Crystal record: Hf3ZrCN3 (Pmm2)

The starting structure is that of HfN (Fm-3m), with 1/4 of the Hf replaced by Zr and 1/4 of the N replaced by C in one ordered arrangement.

VASP relaxed the cell in PBEsol, with PBE PAW potentials (C, N, Zr_sv, Hf_pv), a 520 eV cutoff, Gaussian smearing of 0.1 eV. A copy was also relaxed with the machine-learned potential PET-MAD-S 1.6.

Computing times, on virtual CPUs of a shared server
Method | k-points | One run
PBEsol (VASP) | 11×8×6 | 4 min on 1 CPU
LAK (VASP) | 11×8×6 | 5.8 min on 2 CPUs
PET-MAD-S 1.6 | n/a | under 1 s on 1 CPU
One run is the wall time to compute the 8-atom cell from scratch, at fixed geometry with those k-points, plus any analysis of its bands, orbitals and charges, which differs between methods.

The density of states is a broadened average over interpolated bands, and can be 20% or more from the value at the Fermi level itself. The formation energy's elemental references include diamond-cubic C.

Property | Method and value
Formation energy (eV/atom) | PBEsol gives −1.770, PET-MAD-S 1.6 gives −1.769
Volume per atom (Å³) | PBEsol gives 11.67, PET-MAD-S 1.6 gives 12.00
Bulk modulus (GPa) | PET-MAD-S 1.6 gives 218
Density of states at E_F (states/eV per atom) | PBEsol gives 0.29

It has no band gap in PBEsol, and the states at the Fermi level are mainly Hf d and Zr d.

At 0 K, PET-MAD-S 1.6 finds no imaginary vibration in a supercell of 32 atoms.

Orthorhombic, Pmm2 (No. 25), with a = 3.210 Å, b = 4.526 Å, c = 6.429 Å
C 1c (1/2, 0, 0.245)
N 1b (0, 1/2, 0.996), 1b (0, 1/2, 0.503), 1c (1/2, 0, 0.756)
Zr 1a (0, 0, 0.497)
Hf 1a (0, 0, 0.003), 1d (1/2, 1/2, 0.252), 1d (1/2, 1/2, 0.748)